Trigonal Ag3Cu2NiSb2 from first principles

Ag3Cu2NiSb2 was derived from Ag3Cu2NiSn2 (R3m; itself made from Cu3Sn by substitution) by replacing Sn by Sb.

Method
The geometry is from r2SCAN (VASP, 500 eV cutoff) under symmetry constraints. Values from PBEsol (VASP) and the machine-learned potential SevenNet-l3i5 follow a separate relaxation.

Computing times, on virtual CPUs of a shared Intel Xeon server
Method | k-points | One run
r2SCAN (VASP) | 11×11×11 | 4 min on 12 CPUs
PBEsol (VASP) | 11×11×11 | 2.1 min on 4 CPUs
r2SCAN (VASP, second run) | 11×11×11 | 7.5 min on 8 CPUs
SevenNet-l3i5 | n/a | under 1 s on 1 CPU
One run is the wall time to compute the 8-atom cell from scratch, at fixed geometry with those k-points, plus any analysis of its bands, orbitals and charges, which differs between methods.

A machine-learned potential finds that this structure, once disturbed, distorts and gains at least 78 meV per atom. The properties listed below are for a state with no moment on Ni. The density of states is a broadened average over interpolated bands, and can be 20% or more from the value at the Fermi level itself.

Structure
The crystal is trigonal (R3m). Its primitive cell in JSON:
{"lattice_angstrom": [[-4.4974, 0.0, 0.0], [2.2487, -3.8949, 0.0], [2.2487, 1.2983, 7.7038]], "species": ["Ni", "Cu", "Cu", "Ag", "Ag", "Ag", "Sb", "Sb"], "fractional": [[0.7436, 0.3718, 0.1155], [0.4948, 0.7474, 0.2422], [0.2611, 0.1306, 0.3917], [0.5031, 0.2516, 0.7547], [0.2558, 0.6279, 0.8837], [0.7456, 0.8728, 0.6183], [0.0296, 0.0148, 0.0444], [0.9664, 0.4832, 0.4495]]}

Stability
At 0 K, SevenNet-l3i5 finds it unstable, with imaginary vibration at the zone centre (down to 40i cm⁻¹). In r2SCAN it is unstable against its elements.

Properties
Formation energy (eV/atom): r2SCAN gives 0.147, PBEsol gives 0.104, SevenNet-l3i5 gives 0.078
Volume per atom (Å³): r2SCAN gives 16.87, PBEsol gives 16.33, SevenNet-l3i5 gives 17.31
Density of states at E_F (states/eV per atom): r2SCAN gives 0.24, PBEsol gives 0.24

It has no band gap in r2SCAN.